Zr2VNb2N5 (R3m)

Zr2VNb2N5 was derived from Zr2TaNb2N5 (R3m; itself made from NbN by substitution) by replacing Ta by V.

VASP relaxed the cell in PBEsol, with PBE PAW potentials (N, V_sv, Zr_sv, Nb_sv), a 520 eV cutoff, Gaussian smearing of 0.1 eV. A copy was also relaxed with the machine-learned potential PET-OMAD-S.

Computing times, on virtual CPUs of a shared server
Method | k-points | One run
PBEsol (VASP) | 11×11×11 | 2.7 min on 8 CPUs
r2SCAN+rVV10 (VASP) | 11×11×11 | 7.4 min on 8 CPUs
PET-OMAD-S | n/a | under 1 s on 1 CPU
One run is the wall time to compute the 10-atom cell from scratch, at fixed geometry with those k-points, plus any analysis of its bands, orbitals and charges, which differs between methods.

The density of states is a broadened average over interpolated bands, and can be 20% or more from the value at the Fermi level itself. In a related crystal, the density of states at E_F still moved on a denser k-mesh.

The crystal is trigonal (R3m). Its primitive cell in JSON:
{"lattice_angstrom": [[-1.5572, 2.6971, 0.0], [1.5572, 2.6971, 0.0], [0.0, -1.7981, -12.6009]], "species": ["N", "N", "N", "N", "N", "Zr", "Zr", "Nb", "Nb", "V"], "fractional": [[0.0032, 0.0032, 0.0095], [0.6037, 0.6037, 0.8112], [0.1995, 0.1995, 0.5985], [0.7986, 0.7986, 0.3958], [0.395, 0.395, 0.185], [0.9014, 0.9014, 0.7043], [0.0967, 0.0967, 0.2902], [0.3033, 0.3033, 0.9099], [0.4991, 0.4991, 0.4974], [0.6994, 0.6994, 0.0982]]}

Method | Formation energy (eV/atom) | Volume per atom (Å³) | Bulk modulus (GPa) | Density of states at E_F (states/eV per atom)
PBEsol | −1.484 | 10.58 | n/a | 0.53
PET-OMAD-S | −1.472 | 10.60 | 259 | n/a

It has no band gap in PBEsol, and the states at the Fermi level are mainly V d and Nb d.

At 0 K, PET-OMAD-S finds it unstable, with imaginary vibration in a supercell of 40 atoms (down to 207i cm⁻¹).